Relaxed structures: BP

In BP, a fraction x of the P atoms was replaced by As. Every composition used one cell of 16 atoms with 8 of these sites, and the atoms and the lattice relaxed.

BP (P63mc), relaxed in MS1 (VASP):
{"group": "P6_3mc", "cell": {"a": 3.191, "c": 5.287}, "sites": [["B", "2b", "1/3", "2/3", 0.4999], ["P", "2b", "1/3", "2/3", 0.8743]]}

B8As3P5 (Cm), relaxed in PBEsol (Quantum ESPRESSO):
{"group": "Cm", "cell": {"a": 11.253, "b": 6.494, "c": 5.384, "beta": 90.0}, "sites": [["As", "2a", 0.1654, 0, 0.873], ["As", "2a", 0.3335, 0.5, 0.3747], ["As", "2a", 0.3348, 0, 0.3723], ["B", "2a", 0.1613, 0, 0.4888], ["B", "2a", 0.1613, 0.5, 0.5064], ["B", "2a", 0.3333, 0.5, 0.988], ["B", "2a", 0.3387, 0, 0.9888], ["B", "4b", 0.0807, 0.2581, 0.0065], ["B", "4b", 0.4221, 0.2501, 0.5079], ["P", "2a", 0.165, 0.5, 0.8758], ["P", "4b", 0.0823, 0.2519, 0.3752], ["P", "4b", 0.4182, 0.2494, 0.8734]]}

B8As3P5 (Cm), relaxed in r2SCAN (VASP):
{"group": "Cm", "cell": {"a": 11.276, "b": 6.507, "c": 5.397, "beta": 90.0}, "sites": [["As", "2a", 0.1655, 0.5, 0.127], ["As", "2a", 0.3336, 0, 0.6251], ["As", "2a", 0.3348, 0.5, 0.6277], ["B", "2a", 0.1614, 0.5, 0.5107], ["B", "2a", 0.1615, 0, 0.4939], ["B", "2a", 0.3333, 0, 0.0115], ["B", "2a", 0.3385, 0.5, 0.0108], ["B", "4b", 0.0808, 0.2422, 0.9938], ["B", "4b", 0.4219, 0.25, 0.4925], ["P", "2a", 0.165, 0, 0.1242], ["P", "4b", 0.0823, 0.2483, 0.6248], ["P", "4b", 0.4182, 0.2507, 0.1267]]}

B8As3P5 (Cm), relaxed in MS1 (VASP):
{"group": "Cm", "cell": {"a": 11.293, "b": 6.515, "c": 5.396, "beta": 90.0}, "sites": [["As", "2a", 0.1654, 0, 0.8732], ["As", "2a", 0.3336, 0.5, 0.3751], ["As", "2a", 0.3348, 0, 0.3724], ["B", "2a", 0.1611, 0, 0.4885], ["B", "2a", 0.1611, 0.5, 0.5065], ["B", "2a", 0.3333, 0.5, 0.9877], ["B", "2a", 0.3388, 0, 0.9883], ["B", "4b", 0.0806, 0.2583, 0.0065], ["B", "4b", 0.4223, 0.2501, 0.5078], ["P", "2a", 0.165, 0.5, 0.8761], ["P", "4b", 0.0823, 0.2518, 0.3753], ["P", "4b", 0.4183, 0.2493, 0.8732]]}

B2AsP (Pmc21), relaxed in HSE06 (VASP):
{"group": "Pmc2_1", "cell": {"a": 3.265, "b": 5.661, "c": 5.412}, "sites": [["As", "2a", 0, 0.3304, 0.1259], ["B", "2a", 0, 0.3231, 0.5089], ["B", "2b", 0.5, 0.1564, 0.991], ["P", "2b", 0.5, 0.1632, 0.6257]]}

B2AsP (Pmc21), relaxed in PBEsol (Quantum ESPRESSO):
{"group": "Pmc2_1", "cell": {"a": 3.268, "b": 5.667, "c": 5.42}, "sites": [["As", "2a", 0, 0.3304, 0.1261], ["B", "2a", 0, 0.3225, 0.5094], ["B", "2b", 0.5, 0.1558, 0.9904], ["P", "2b", 0.5, 0.1631, 0.6257]]}

B2AsP (Pmc21), relaxed in MS1 (VASP):
{"group": "Pmc2_1", "cell": {"a": 3.279, "b": 5.688, "c": 5.433}, "sites": [["As", "2a", 0, 0.3304, 0.1258], ["B", "2a", 0, 0.3222, 0.5096], ["B", "2b", 0.5, 0.1555, 0.9904], ["P", "2b", 0.5, 0.1629, 0.6258]]}

B4As3P (P63mc), relaxed in PBEsol (Quantum ESPRESSO):
{"group": "P6_3mc", "cell": {"a": 6.633, "c": 5.494}, "sites": [["As", "6c", 0.1683, 0.3366, 0.8741], ["B", "2b", "1/3", "2/3", 0.0145], ["B", "6c", 0.1722, 0.3443, 0.4953], ["P", "2b", "1/3", "2/3", 0.3743]]}

B4As3P (P63mc), relaxed in r2SCAN (VASP):
{"group": "P6_3mc", "cell": {"a": 6.643, "c": 5.505}, "sites": [["As", "6c", 0.1683, 0.3365, 0.8741], ["B", "2b", "1/3", "2/3", 0.0139], ["B", "6c", 0.172, 0.344, 0.4955], ["P", "2b", "1/3", "2/3", 0.3742]]}

B4As3P (P63mc), relaxed in MS1 (VASP):
{"group": "P6_3mc", "cell": {"a": 6.655, "c": 5.507}, "sites": [["As", "6c", 0.1683, 0.3367, 0.8742], ["B", "2b", "1/3", "2/3", 0.0147], ["B", "6c", 0.1723, 0.3447, 0.4951], ["P", "2b", "1/3", "2/3", 0.3743]]}

BAs (P63mc), relaxed in HSE06 (VASP):
{"group": "P6_3mc", "cell": {"a": 3.357, "c": 5.556}, "sites": [["As", "2b", "1/3", "2/3", 0.8742], ["B", "2b", "1/3", "2/3", 0.5]]}

BAs (P63mc), relaxed in MS1 (VASP):
{"group": "P6_3mc", "cell": {"a": 3.375, "c": 5.583}, "sites": [["As", "2b", "1/3", "2/3", 0.1257], ["B", "2b", "1/3", "2/3", 0.5001]]}
